Hexagonal Lu3Fe6Ni2Al from first principles

The starting structure is that of Lu3Ni8Al (P63/mmc), with the Ni on one of its sites replaced by Fe.

VASP relaxed the atoms and the lattice in PBE, with PBE PAW potentials (Al, Fe_pv, Ni_pv, Lu_3), a 520 eV cutoff, Gaussian smearing of 0.1 eV and 6×6×2 k-points along the computed cell's own vectors. The spins are collinear and spin–orbit coupling is left out, so no moment has an orbital part. An atom's moment is the part within a sphere round it, so the atoms' moments needn't add up to the cell's. In a test, such moments on V to Ni lay typically 0.2 to 0.4 μB from measured ordered moments.

Computing times, on virtual CPUs of a shared server
Method | k-points | Work | Runs | Total CPU time
PBE (VASP) | 6×6×2 | 1 cell of 24 atoms, relaxed | 2 | 3 h
A total includes any relaxation, mostly from another method's geometry, and further runs for band edges, spin states, other properties or references, whose cells and meshes can differ.

The PBE formation energy is against the pure elements, each relaxed by the same method, and has no fitted corrections. In a test on known compounds, such values lay typically 0.05 eV per atom from measured enthalpies, and over 0.18 in one case of ten. It doesn't show whether the crystal is stable against other compounds.

The crystal is hexagonal (P63/mmc). Its 24-atom cell in POSCAR format:
Lu3Fe6Ni2Al
1.0
4.9811 0 0
-2.4906 4.3138 0
0 0 16.4128
Al Fe Ni Lu
2 12 4 6
Direct
0.6667 0.3333 0.75
0.3333 0.6667 0.25
0.8329 0.6658 0.8744
0.3342 0.1671 0.8744
0.8329 0.1671 0.8744
0.1671 0.3342 0.1256
0.6658 0.8329 0.1256
0.1671 0.8329 0.1256
0.1671 0.3342 0.3744
0.6658 0.8329 0.3744
0.1671 0.8329 0.3744
0.8329 0.6658 0.6256
0.3342 0.1671 0.6256
0.8329 0.1671 0.6256
0 0 0.75
0 0 0.25
0 0 0
0 0 0.5
0.6667 0.3333 0.4612
0.3333 0.6667 0.5388
0.3333 0.6667 0.9612
0.6667 0.3333 0.0388
0.6667 0.3333 0.25
0.3333 0.6667 0.75

Spin moments in μB, in the same order of atoms:
PBE: −0.06 −0.06 2.01 2.01 2.01 2.01 2.01 2.01 2.01 2.01 2.01 2.01 2.01 2.01 0.41 0.41 0.46 0.46 −0.34 −0.34 −0.34 −0.34 −0.35 −0.35

Property | Method and value
Net spin moment of the 24-atom cell | PBE gives 22.78 μB
Formation energy | PBE gives −0.235 eV/atom
Volume | PBE gives 14.69 Å³ per atom

In PBE the state given has antiparallel spins that don't cancel, and no gap or one of under 0.1 eV. Its spins started with sizes of 3 μB on Fe and 1.5 μB on Ni. The crystal was relaxed from a start with parallel spins. No other order was tried, so the true one is left open. The relaxation kept the symmetry of the atoms and their starting spins. Any distortions of under 0.02 Å were then averaged out.